Relaxed structures: VMo2S4

In VMo2S4, one Mo atom in 8 was replaced by Cr or W. All runs used one cell of 28 atoms, in which the atoms and the lattice relaxed.

Cr substituting for Mo in VMo2S4 (P-1), 1 in 8, spin-polarized, relaxed in PBEsol:
28
Lattice="2.4396 3.1351 -5.3948 3.8347 1.5786 5.3906 6.2827 -7.8672 -0.0242" pbc="T T T"
Mo 4.924 -0.102 -3.745
S 9.034 -4.719 -3.046
S 6.004 1.616 -2.479
S 6.078 -4.75 -2.441
S 6.079 -1.559 -2.314
Mo 10.066 -3.065 -1.691
Mo 3.793 -1.482 -1.66
Mo 3.798 1.476 -1.719
S 8.094 -6.357 -0.18
S 8.044 -3.124 -0.152
S 8.067 -0.023 -0.21
S 1.798 -1.535 -0.091
V 6.273 1.531 -0.051
V 6.29 -7.831 -0.007
V 6.311 -4.801 -0.046
V 6.253 -1.498 0.027
S 4.51 -3.178 0.113
S 4.488 3.125 0.111
S 10.769 -1.568 0.169
S 4.444 0.032 0.209
Mo 8.761 -4.797 1.641
Mo 8.758 -1.501 1.704
Cr 2.463 0.096 1.742
S 6.472 -4.726 2.292
S 6.47 1.557 2.297
S 6.513 -1.556 2.42
S 3.596 1.53 3.037
Mo 7.655 -3.231 3.661

W substituting for Mo in VMo2S4 (P-1), 1 in 8, spin-polarized, relaxed in PBEsol:
28
Lattice="2.4479 3.1432 -5.4147 3.8568 1.5827 5.4144 6.3139 -7.8886 -0.0204" pbc="T T T"
Mo 4.935 0.066 -3.699
S 8.96 -4.752 -3.116
S 6.071 -1.602 -2.441
S 6.098 -4.728 -2.333
S 6.106 1.578 -2.328
Mo 10.137 -3.243 -1.746
Mo 3.826 -1.669 -1.731
Mo 3.811 1.663 -1.672
S 8.115 -3.184 -0.207
S 1.81 -1.605 -0.189
S 8.107 -6.29 -0.134
S 8.092 0.017 -0.132
V 6.298 -4.68 0.015
V 6.319 -1.637 -0.04
V 6.293 1.628 0.029
V 6.312 4.672 -0.032
S 10.833 -1.608 0.105
S 4.515 -0.027 0.119
S 4.507 -3.134 0.18
S 4.502 3.177 0.188
Mo 8.794 -4.649 1.704
Mo 8.811 -1.667 1.654
W 2.492 -0.088 1.668
S 6.522 -1.589 2.306
S 6.548 -4.714 2.418
S 6.546 1.589 2.432
S 3.626 1.566 2.971
Mo 7.667 -3.062 3.733
